RbKSn2Sb2 (P4mm)

RbKSn2Sb2 was modelled from RbKMg2Sb2 (P4mm) by replacing Mg by Sn.

Structure relaxed by r2SCAN in the program VASP. Relaxed separately: PBEsol (VASP), the machine-learned potential MACE-MPA-0 and r2SCAN+D3(BJ) (VASP).

Computing times, on virtual CPUs of a shared Intel Xeon server
Method | k-points | One run
r2SCAN (VASP) | 8×8×4 | not given
r2SCAN (GPAW) | 8×8×4 | 2.9 min on 8 CPUs
PBEsol (VASP) | 8×8×4 | not given
r2SCAN+D3(BJ) (VASP) | 8×8×4 | not given
HSE06 (VASP) | 4×4×3 | not given
MACE-MPA-0 | n/a | under 1 s on 1 CPU
One run is the wall time to compute the 6-atom cell from scratch, at fixed geometry with those k-points, plus any analysis of its bands, orbitals and charges, which differs between methods.

The cell's proportions changed by 25% as it relaxed. A machine-learned potential finds that this structure, once disturbed, distorts and gains at least 75 meV per atom. The density of states is a broadened average over interpolated bands, and can be 20% or more from the value at the Fermi level itself.

The crystal is tetragonal (P4mm). Its primitive cell in extended XYZ format, in Å:
6
Lattice="5.5436 0 0 0 5.5436 0 0 0 7.6147" pbc="T T T"
Sn 2.772 0 4.887
Sn 0 2.772 4.887
K 2.772 2.772 2.394
Rb 0 0 7.485
Sb 0 0 3.581
Sb 2.772 2.772 6.24

Property | Method and value
Formation energy (eV/atom) | r2SCAN gives −0.284, PBEsol gives −0.246, MACE-MPA-0 gives −0.253, r2SCAN+D3(BJ) gives −0.280
Volume per atom (Å³) | r2SCAN gives 39.00, PBEsol gives 37.81, MACE-MPA-0 gives 38.67, r2SCAN+D3(BJ) gives 38.02
Density of states at E_F (states/eV per atom) | r2SCAN gives 0.44, PBEsol gives 0.46, r2SCAN+D3(BJ) gives 0.43

It has no band gap in r2SCAN, and the states at the Fermi level are mainly Sn p and Sb p. VdW-DF2 in the program VASP disagrees on the volume per atom, giving 43.00 Å³.

At 0 K, MACE-MPA-0 finds almost no stiffness against one strain.